Relaxed structures: Sc2InN3

In Sc2InN3, one In atom in 6 was replaced by Al, Sn or Pb. All runs used one cell of 36 atoms, in which the atoms and the lattice relaxed.

Al substituting for In in Sc2InN3 (P-3m1), 1 in 6, relaxed in PBE (VASP):
{"group": "P31m", "cell": {"a": 5.587, "c": 15.697}, "sites": [["Al", "1a", 0, 0, 0.5876], ["In", "2b", "1/3", "2/3", 0.5871], ["In", "3c", 0, 0.6682, 0.4162], ["N", "1a", 0, 0, 0.3253], ["N", "1a", 0, 0, 0.8344], ["N", "2b", "1/3", "2/3", 0.3289], ["N", "2b", "1/3", "2/3", 0.833], ["N", "3c", 0, 0.3106, 0.5066], ["N", "3c", 0, 0.3334, 0.9991], ["N", "3c", 0, 0.6664, 0.1647], ["N", "3c", 0, 0.6872, 0.6692], ["Sc", "1a", 0, 0, 0.0815], ["Sc", "2b", "1/3", "2/3", 0.0818], ["Sc", "3c", 0, 0.3316, 0.7504], ["Sc", "3c", 0, 0.3322, 0.2476], ["Sc", "3c", 0, 0.6667, 0.9162]]}

Sn substituting for In in Sc2InN3 (P-3m1), 1 in 6, spin-polarized, relaxed in PBE (VASP):
{"group": "P31m", "cell": {"a": 5.614, "c": 15.822}, "sites": [["In", "2b", "1/3", "2/3", 0.4123], ["In", "3c", 0, 0.3322, 0.5892], ["N", "1a", 0, 0, 0.1656], ["N", "1a", 0, 0, 0.6742], ["N", "2b", "1/3", "2/3", 0.1663], ["N", "2b", "1/3", "2/3", 0.6719], ["N", "3c", 0, 0.3234, 0.3289], ["N", "3c", 0, 0.3334, 0.8349], ["N", "3c", 0, 0.6667, 0.0004], ["N", "3c", 0, 0.6775, 0.497], ["Sc", "1a", 0, 0, 0.919], ["Sc", "2b", "1/3", "2/3", 0.9188], ["Sc", "3c", 0, 0.3331, 0.0805], ["Sc", "3c", 0, 0.6666, 0.243], ["Sc", "3c", 0, 0.6676, 0.7561], ["Sn", "1a", 0, 0, 0.4124]]}

Pb substituting for In in Sc2InN3 (P-3m1), 1 in 6, spin-polarized, relaxed in PBE (VASP):
{"group": "P31m", "cell": {"a": 5.641, "c": 15.923}, "sites": [["In", "2b", "1/3", "2/3", 0.4125], ["In", "3c", 0, 0.3331, 0.5905], ["N", "1a", 0, 0, 0.1623], ["N", "1a", 0, 0, 0.6742], ["N", "2b", "1/3", "2/3", 0.1621], ["N", "2b", "1/3", "2/3", 0.6774], ["N", "3c", 0, 0.3332, 0.8363], ["N", "3c", 0, 0.3385, 0.3219], ["N", "3c", 0, 0.6503, 0.503], ["N", "3c", 0, 0.6663, 0.9992], ["Pb", "1a", 0, 0, 0.414], ["Sc", "1a", 0, 0, 0.9183], ["Sc", "2b", "1/3", "2/3", 0.9186], ["Sc", "3c", 0, 0.3336, 0.0804], ["Sc", "3c", 0, 0.6652, 0.7559], ["Sc", "3c", 0, 0.6668, 0.2428]]}
